Relaxed structures: Ge5Si

In Ge5Si, every Ge atom was replaced by C or Sn. Each began in the structure of Ge5Si, and the atoms and the lattice relaxed within its symmetry.

Ge5Si (P-3m1), relaxed in PBEsol (our DFT code):
{"group": "P-3m1", "cell": {"a": 3.982, "c": 19.457}, "sites": [["Ge", "2c", 0, 0, 0.1898], ["Ge", "2d", "1/3", "2/3", 0.3524], ["Ge", "2d", "1/3", "2/3", 0.4788], ["Ge", "2d", "1/3", "2/3", 0.8528], ["Ge", "2d", "1/3", "2/3", 0.9788], ["Si", "2c", 0, 0, 0.313]]}

Ge5Si (P-3m1), relaxed in PW91 (VASP):
{"group": "P-3m1", "cell": {"a": 4.051, "c": 19.806}, "sites": [["Ge", "2c", 0, 0, 0.1903], ["Ge", "2d", "1/3", "2/3", 0.3523], ["Ge", "2d", "1/3", "2/3", 0.4787], ["Ge", "2d", "1/3", "2/3", 0.8526], ["Ge", "2d", "1/3", "2/3", 0.9786], ["Si", "2c", 0, 0, 0.313]]}

Ge5Si (P-3m1), relaxed in r2SCAN (our DFT code):
{"group": "P-3m1", "cell": {"a": 3.983, "c": 19.474}, "sites": [["Ge", "2c", 0, 0, 0.1897], ["Ge", "2d", "1/3", "2/3", 0.3525], ["Ge", "2d", "1/3", "2/3", 0.4788], ["Ge", "2d", "1/3", "2/3", 0.8529], ["Ge", "2d", "1/3", "2/3", 0.9788], ["Si", "2c", 0, 0, 0.3129]]}

Ge5Si (P-3m1), relaxed in PBE (CP2K):
{"group": "P-3m1", "cell": {"a": 4.051, "c": 19.809}, "sites": [["Ge", "2c", 0, 0, 0.1903], ["Ge", "2d", "1/3", "2/3", 0.3524], ["Ge", "2d", "1/3", "2/3", 0.4788], ["Ge", "2d", "1/3", "2/3", 0.8526], ["Ge", "2d", "1/3", "2/3", 0.9786], ["Si", "2c", 0, 0, 0.3129]]}

C5Si (P-3m1), relaxed in PBEsol (our DFT code):
{"group": "P-3m1", "cell": {"a": 2.714, "c": 13.502}, "sites": [["C", "2c", 0, 0, 0.1693], ["C", "2d", "1/3", "2/3", 0.3677], ["C", "2d", "1/3", "2/3", 0.4809], ["C", "2d", "1/3", "2/3", 0.8678], ["C", "2d", "1/3", "2/3", 0.9813], ["Si", "2c", 0, 0, 0.3105]]}

Sn5Si (P-3m1), relaxed in PBEsol (our DFT code):
{"group": "P-3m1", "cell": {"a": 4.504, "c": 21.995}, "sites": [["Si", "2c", 0, 0, 0.3151], ["Sn", "2c", 0, 0, 0.197], ["Sn", "2d", "1/3", "2/3", 0.3483], ["Sn", "2d", "1/3", "2/3", 0.4771], ["Sn", "2d", "1/3", "2/3", 0.849], ["Sn", "2d", "1/3", "2/3", 0.977]]}

Sn5Si (P-3m1), relaxed in PW91 (VASP):
{"group": "P-3m1", "cell": {"a": 4.586, "c": 22.327}, "sites": [["Si", "2c", 0, 0, 0.3151], ["Sn", "2c", 0, 0, 0.1968], ["Sn", "2d", "1/3", "2/3", 0.3483], ["Sn", "2d", "1/3", "2/3", 0.4775], ["Sn", "2d", "1/3", "2/3", 0.8488], ["Sn", "2d", "1/3", "2/3", 0.9771]]}

Sn5Si (P-3m1), relaxed in r2SCAN (our DFT code):
{"group": "P-3m1", "cell": {"a": 4.521, "c": 22.104}, "sites": [["Si", "2c", 0, 0, 0.3147], ["Sn", "2c", 0, 0, 0.1968], ["Sn", "2d", "1/3", "2/3", 0.3485], ["Sn", "2d", "1/3", "2/3", 0.4771], ["Sn", "2d", "1/3", "2/3", 0.8492], ["Sn", "2d", "1/3", "2/3", 0.9769]]}

Sn5Si (P-3m1), relaxed in PBE (CP2K):
{"group": "P-3m1", "cell": {"a": 4.594, "c": 22.397}, "sites": [["Si", "2c", 0, 0, 0.3147], ["Sn", "2c", 0, 0, 0.1967], ["Sn", "2d", "1/3", "2/3", 0.3484], ["Sn", "2d", "1/3", "2/3", 0.4775], ["Sn", "2d", "1/3", "2/3", 0.8488], ["Sn", "2d", "1/3", "2/3", 0.9771]]}
